Crystal record: Lu2RhNi3 (R-3m)

Lu2RhNi3 was built from Sc2IrNi3 (R-3m) by replacing Sc by Lu, then replacing Ir by Rh.

How was it computed?
We optimised the atoms and lattice with plane-wave r2SCAN in our DFT code, keeping the symmetry. We then ran PBEsol+SOC (VASP) on the result. For comparison we relaxed it with the hybrid HSE06 (our DFT code) and PBEsol (our DFT code).

Computing times, on virtual CPUs of a shared AMD EPYC server
Method | k-points | One run
r2SCAN (our DFT code) | 9×9×9 | 65 s on 1 CPU
PBEsol (our DFT code) | 9×9×9 | 49 s on 1 CPU
PBEsol+SOC (VASP) | 9×9×9 | not given
r2SCAN-L (VASP) | 9×9×9 | not given
r2SCAN+rVV10 (our DFT code) | 9×9×9 | 41 s on 1 CPU
HSE06 (our DFT code) | 7×7×7 | 34 s on 6 CPUs
One run is the wall time to compute the 6-atom cell from scratch, at fixed geometry with those k-points, plus any analysis of its bands, orbitals and charges, which differs between methods.

The properties listed below are for a state with no moment on Ni. HSE06 tends to make a metal's bands too wide and its moments too large, so a GGA is often nearer to measurement. The density of states is a broadened average over interpolated bands, and can be 20% or more from the value at the Fermi level itself.

What does the calculation predict?
Property | Method and value
Formation energy (eV/atom) | r2SCAN gives −0.573, HSE06 gives −0.538, PBEsol gives −0.580
Volume per atom (Å³) | r2SCAN gives 15.01, HSE06 gives 15.20, PBEsol gives 14.76
Bulk modulus (GPa) | HSE06 gives 142, PBEsol gives 156
Density of states at E_F (states/eV per atom) | r2SCAN gives 0.87, HSE06 gives 0.54, PBEsol gives 0.93, PBEsol+SOC gives 0.94
Shear modulus (GPa) | PBEsol gives 60
Debye temperature from elasticity (K) | PBEsol gives 306
Highest phonon at Γ (cm⁻¹) | r2SCAN gives 286, HSE06 gives 283, PBEsol gives 296

It has no band gap in r2SCAN. It has none in HSE06 either.

What is known of its stability?
At 0 K, r2SCAN finds no imaginary vibration at the zone centre.

Where are the atoms?
The crystal is trigonal, R-3m (No. 166, hexagonal axes), with a = 4.943 Å, c = 12.770 Å. Its sites are Lu 6c (0, 0, 0.3779); Ni 9d (0, 1/2, 1/2); Rh 3a (0, 0, 0).